Relaxed structures: LaNbO4

In LaNbO4, one Nb atom in 10 was replaced by Zn or As. All runs used one cell of 60 atoms, in which the atoms and the lattice relaxed.

Zn substituting for Nb in LaNbO4 (I41/a), 1 in 10, spin-polarized, relaxed in r2SCAN:
{"group": "I-4", "cell": {"a": 12.089, "c": 11.65}, "sites": [["La", "2a", 0, 0, 0], ["La", "2d", 0, 0.5, 0.75], ["La", "8g", 0.1004, 0.8002, 0.2514], ["La", "8g", 0.1006, 0.3014, 0.4992], ["Nb", "2b", 0, 0, 0.5], ["Nb", "8g", 0.1001, 0.8004, 0.7489], ["Nb", "8g", 0.1008, 0.3013, 0.9998], ["O", "8g", 0.011, 0.1335, 0.8363], ["O", "8g", 0.0123, 0.6335, 0.9149], ["O", "8g", 0.0327, 0.1894, 0.086], ["O", "8g", 0.034, 0.6866, 0.6652], ["O", "8g", 0.0613, 0.6193, 0.1619], ["O", "8g", 0.0626, 0.114, 0.5863], ["O", "8g", 0.0869, 0.1667, 0.3365], ["O", "8g", 0.0869, 0.6697, 0.4174], ["O", "8g", 0.2119, 0.235, 0.9128], ["O", "8g", 0.212, 0.7361, 0.8366], ["Zn", "2c", 0, 0.5, 0.25]]}

Zn substituting for Nb in LaNbO4 (I41/a), 1 in 10, spin-polarized, relaxed in PBEsol:
{"group": "I-4", "cell": {"a": 11.999, "c": 11.517}, "sites": [["La", "2a", 0, 0, 0], ["La", "2d", 0, 0.5, 0.75], ["La", "8g", 0.1001, 0.7994, 0.2509], ["La", "8g", 0.1012, 0.3018, 0.4988], ["Nb", "2b", 0, 0, 0.5], ["Nb", "8g", 0.0995, 0.8003, 0.7486], ["Nb", "8g", 0.1003, 0.3013, 0.001], ["O", "8g", 0.0128, 0.134, 0.837], ["O", "8g", 0.0134, 0.635, 0.9132], ["O", "8g", 0.034, 0.6852, 0.6639], ["O", "8g", 0.034, 0.1867, 0.0876], ["O", "8g", 0.058, 0.6196, 0.1593], ["O", "8g", 0.0622, 0.1152, 0.5876], ["O", "8g", 0.0853, 0.6702, 0.4168], ["O", "8g", 0.0858, 0.1656, 0.3381], ["O", "8g", 0.2126, 0.2358, 0.9124], ["O", "8g", 0.2131, 0.7369, 0.8372], ["Zn", "2c", 0, 0.5, 0.25]]}

Zn substituting for Nb in LaNbO4 (I41/a), 1 in 10, spin-polarized, relaxed in HSE06:
{"group": "I-4", "cell": {"a": 12.08, "c": 11.664}, "sites": [["La", "2a", 0, 0, 0], ["La", "2d", 0, 0.5, 0.75], ["La", "8g", 0.1004, 0.3004, 0.4999], ["La", "8g", 0.1005, 0.8016, 0.2511], ["Nb", "2b", 0, 0, 0.5], ["Nb", "8g", 0.1007, 0.8002, 0.7491], ["Nb", "8g", 0.1007, 0.3013, 0.9997], ["O", "8g", 0.0097, 0.133, 0.8352], ["O", "8g", 0.0116, 0.6322, 0.9164], ["O", "8g", 0.0321, 0.1904, 0.0849], ["O", "8g", 0.0335, 0.6877, 0.6663], ["O", "8g", 0.0635, 0.1128, 0.5852], ["O", "8g", 0.065, 0.6205, 0.162], ["O", "8g", 0.0878, 0.1678, 0.3351], ["O", "8g", 0.0881, 0.6692, 0.4171], ["O", "8g", 0.2111, 0.2346, 0.9137], ["O", "8g", 0.2114, 0.7344, 0.8355], ["Zn", "2c", 0, 0.5, 0.25]]}

As substituting for Nb in LaNbO4 (I41/a), 1 in 10, relaxed in r2SCAN:
{"group": "I-4", "cell": {"a": 12.047, "c": 11.653}, "sites": [["As", "2c", 0, 0.5, 0.25], ["La", "2a", 0, 0, 0], ["La", "2d", 0, 0.5, 0.75], ["La", "8g", 0.0979, 0.3016, 0.4998], ["La", "8g", 0.0987, 0.7975, 0.252], ["Nb", "2b", 0, 0, 0.5], ["Nb", "8g", 0.0996, 0.8006, 0.7508], ["Nb", "8g", 0.1029, 0.2981, 0.9971], ["O", "8g", 0.0119, 0.6345, 0.9149], ["O", "8g", 0.0144, 0.1349, 0.8367], ["O", "8g", 0.0358, 0.1885, 0.0867], ["O", "8g", 0.0359, 0.6866, 0.665], ["O", "8g", 0.0599, 0.6025, 0.1703], ["O", "8g", 0.0636, 0.114, 0.5865], ["O", "8g", 0.087, 0.1659, 0.3358], ["O", "8g", 0.0902, 0.6735, 0.4211], ["O", "8g", 0.212, 0.7336, 0.8361], ["O", "8g", 0.2157, 0.2295, 0.9124]]}

As substituting for Nb in LaNbO4 (I41/a), 1 in 10, relaxed in PBEsol:
{"group": "I-4", "cell": {"a": 11.97, "c": 11.53}, "sites": [["As", "2c", 0, 0.5, 0.25], ["La", "2a", 0, 0, 0], ["La", "2d", 0, 0.5, 0.75], ["La", "8g", 0.098, 0.3015, 0.4998], ["La", "8g", 0.0988, 0.798, 0.252], ["Nb", "2b", 0, 0, 0.5], ["Nb", "8g", 0.0997, 0.8006, 0.7509], ["Nb", "8g", 0.1028, 0.2981, 0.9972], ["O", "8g", 0.0131, 0.635, 0.9139], ["O", "8g", 0.0155, 0.1356, 0.8379], ["O", "8g", 0.0364, 0.6855, 0.6641], ["O", "8g", 0.0364, 0.1871, 0.0878], ["O", "8g", 0.0596, 0.6044, 0.1689], ["O", "8g", 0.0631, 0.1151, 0.5875], ["O", "8g", 0.0857, 0.1651, 0.337], ["O", "8g", 0.0889, 0.6729, 0.4201], ["O", "8g", 0.2132, 0.7343, 0.8373], ["O", "8g", 0.2168, 0.2306, 0.9112]]}

As substituting for Nb in LaNbO4 (I41/a), 1 in 10, relaxed in HSE06:
{"group": "I-4", "cell": {"a": 12.02, "c": 11.657}, "sites": [["As", "2c", 0, 0.5, 0.25], ["La", "2a", 0, 0, 0], ["La", "2d", 0, 0.5, 0.75], ["La", "8g", 0.098, 0.3016, 0.4998], ["La", "8g", 0.0987, 0.7977, 0.252], ["Nb", "2b", 0, 0, 0.5], ["Nb", "8g", 0.0997, 0.8005, 0.7507], ["Nb", "8g", 0.1028, 0.2983, 0.9974], ["O", "8g", 0.0111, 0.6338, 0.9158], ["O", "8g", 0.0134, 0.134, 0.8356], ["O", "8g", 0.0349, 0.6874, 0.6659], ["O", "8g", 0.0351, 0.1893, 0.0857], ["O", "8g", 0.0606, 0.6022, 0.1709], ["O", "8g", 0.0645, 0.1131, 0.5855], ["O", "8g", 0.0877, 0.1668, 0.3348], ["O", "8g", 0.0907, 0.6739, 0.4216], ["O", "8g", 0.2113, 0.733, 0.8352], ["O", "8g", 0.2147, 0.2291, 0.9133]]}
